Relaxed structures: BiSeI

Biaxial strain was applied to BiSeI in the (100) plane. Positive strain is tensile. Indices refer to the conventional cell of the ordered crystal (P21/m). The atoms and the rest of the lattice relaxed, so that the only stress is the imposed one.

BiSeI (P21/m), relaxed in r2SCAN+D3(BJ) (VASP):
{"group": "P2_1/m", "cell": {"a": 6.804, "b": 4.226, "c": 7.527, "beta": 92.46}, "sites": [["Bi", "2e", 0.0172, 0.25, 0.2212], ["I", "2e", 0.2798, 0.25, 0.6031], ["Se", "2e", 0.2436, 0.75, 0.078]]}

BiSeI (P21/m), relaxed in rev-vdW-DF2 (VASP):
{"group": "P2_1/m", "cell": {"a": 6.694, "b": 4.234, "c": 7.554, "beta": 92.3}, "sites": [["Bi", "2e", 0.0221, 0.25, 0.2213], ["I", "2e", 0.2831, 0.25, 0.6034], ["Se", "2e", 0.2538, 0.75, 0.0744]]}

BiSeI (P21/m), -1% biaxial strain in the (100) plane, relaxed in r2SCAN+D3(BJ) (VASP):
{"group": "P2_1/m", "cell": {"a": 6.9, "b": 4.183, "c": 7.452, "beta": 92.83}, "sites": [["Bi", "2e", 0.0162, 0.25, 0.2236], ["I", "2e", 0.2819, 0.25, 0.6033], ["Se", "2e", 0.2415, 0.75, 0.081]]}

BiSeI (P21/m), -1% biaxial strain in the (100) plane, relaxed in rev-vdW-DF2 (VASP):
{"group": "P2_1/m", "cell": {"a": 6.787, "b": 4.191, "c": 7.478, "beta": 92.6}, "sites": [["Bi", "2e", 0.0214, 0.25, 0.2235], ["I", "2e", 0.2851, 0.25, 0.6038], ["Se", "2e", 0.2518, 0.75, 0.0767]]}

BiSeI (P21/m), -0.5% biaxial strain in the (100) plane, relaxed in r2SCAN+D3(BJ) (VASP):
{"group": "P2_1/m", "cell": {"a": 6.853, "b": 4.204, "c": 7.489, "beta": 92.64}, "sites": [["Bi", "2e", 0.0167, 0.25, 0.2224], ["I", "2e", 0.2808, 0.25, 0.6031], ["Se", "2e", 0.2425, 0.75, 0.0795]]}

BiSeI (P21/m), -0.5% biaxial strain in the (100) plane, relaxed in rev-vdW-DF2 (VASP):
{"group": "P2_1/m", "cell": {"a": 6.74, "b": 4.212, "c": 7.516, "beta": 92.45}, "sites": [["Bi", "2e", 0.0218, 0.25, 0.2224], ["I", "2e", 0.2841, 0.25, 0.6035], ["Se", "2e", 0.2528, 0.75, 0.0756]]}

BiSeI (P21/m), +0.5% biaxial strain in the (100) plane, relaxed in r2SCAN+D3(BJ) (VASP):
{"group": "P2_1/m", "cell": {"a": 6.758, "b": 4.247, "c": 7.564, "beta": 92.31}, "sites": [["Bi", "2e", 0.0176, 0.25, 0.2201], ["I", "2e", 0.2789, 0.25, 0.6034], ["Se", "2e", 0.2446, 0.75, 0.0766]]}

BiSeI (P21/m), +0.5% biaxial strain in the (100) plane, relaxed in rev-vdW-DF2 (VASP):
{"group": "P2_1/m", "cell": {"a": 6.647, "b": 4.255, "c": 7.591, "beta": 92.17}, "sites": [["Bi", "2e", 0.0226, 0.25, 0.2202], ["I", "2e", 0.2822, 0.25, 0.6036], ["Se", "2e", 0.2548, 0.75, 0.0731]]}

BiSeI (P21/m), +1% biaxial strain in the (100) plane, relaxed in r2SCAN+D3(BJ) (VASP):
{"group": "P2_1/m", "cell": {"a": 6.708, "b": 4.268, "c": 7.602, "beta": 92.13}, "sites": [["Bi", "2e", 0.0182, 0.25, 0.2189], ["I", "2e", 0.278, 0.25, 0.6039], ["Se", "2e", 0.2457, 0.75, 0.0748]]}

BiSeI (P21/m), +1% biaxial strain in the (100) plane, relaxed in rev-vdW-DF2 (VASP):
{"group": "P2_1/m", "cell": {"a": 6.598, "b": 4.276, "c": 7.629, "beta": 92.04}, "sites": [["Bi", "2e", 0.0231, 0.25, 0.2191], ["I", "2e", 0.2814, 0.25, 0.604], ["Se", "2e", 0.2559, 0.75, 0.0718]]}

BiSeI (P21/m), +1% biaxial strain in the (100) plane, other dimensions held, relaxed in r2SCAN+D3(BJ) (VASP):
{"group": "P2_1/m", "cell": {"a": 6.805, "b": 4.268, "c": 7.602, "beta": 92.49}, "sites": [["Bi", "2e", 0.0161, 0.25, 0.2196], ["I", "2e", 0.2767, 0.25, 0.6041], ["Se", "2e", 0.2413, 0.75, 0.0779]]}

BiSeI (P21/m), +1% biaxial strain in the (100) plane, other dimensions held, relaxed in rev-vdW-DF2 (VASP):
{"group": "P2_1/m", "cell": {"a": 6.694, "b": 4.276, "c": 7.629, "beta": 92.32}, "sites": [["Bi", "2e", 0.021, 0.25, 0.2198], ["I", "2e", 0.2801, 0.25, 0.6039], ["Se", "2e", 0.2514, 0.75, 0.0745]]}
